Crystal record: CrIr2Co (Pmmn)

The starting structure is a calculated one from the Open Quantum Materials Database.

PBEsol: plane-wave DFT (VASP), gave the structure
PET-OMat-S: machine-learned potential, relaxed for itself

Computing times, on virtual CPUs of a shared AMD EPYC server
Method | k-points | One run
PBEsol (VASP) | 9×7×9 | not given
r2SCAN (GPAW) | 9×7×9 | 5.6 min on 8 CPUs
MS-PBEl (VASP) | 9×7×9 | not given
PET-OMat-S | n/a | under 1 s on 1 CPU
PBEsol+DMFT (w2dynamics) | 8×8×6 | not given
One run is the wall time to compute the 8-atom cell from scratch, at fixed geometry with those k-points, plus any analysis of its bands, orbitals and charges, which differs between methods. DMFT's k-points and times are for primitive cells, which can have fewer atoms, and one run covers its bands and all the iterations of its loop.

The properties listed below are for a state with no moment on Co or Cr. The density of states is a broadened average over interpolated bands, and can be 20% or more from the value at the Fermi level itself.

{"space_group": "Pmmn (No. 59, origin choice 1)", "abc_angstrom": [4.117, 5.308, 4.506], "angles": [90, 90, 90], "sites": [["Cr", "2a", 0, 0, 0.8365], ["Co", "2b", 0.5, 0, 0.1606], ["Ir", "4e", 0, 0.2474, 0.3175]]}

Method | Formation energy (eV/atom) | Volume per atom (Å³) | Bulk modulus (GPa) | Density of states at E_F (states/eV per atom)
PBEsol | −0.196 | 12.31 | n/a | 0.93
PET-OMat-S | −0.178 | 12.69 | 281 | n/a

It has no band gap in PBEsol, and the states at the Fermi level are mainly Co d, Ir d and Cr d. Dynamical mean-field theory (PBEsol+DMFT in w2dynamics; U = 7.3 eV and J = 0.88 eV on Co d; U = 4.5 eV and J = 0.7 eV on Cr d) describes the paramagnet at 600 K. Such results depend on U and J. The paramagnet is a Fermi liquid. It has a mass enhancement of 1.3 and no large unscreened d moment.

At 0 K, PET-OMat-S finds no imaginary vibration in a supercell of 64 atoms.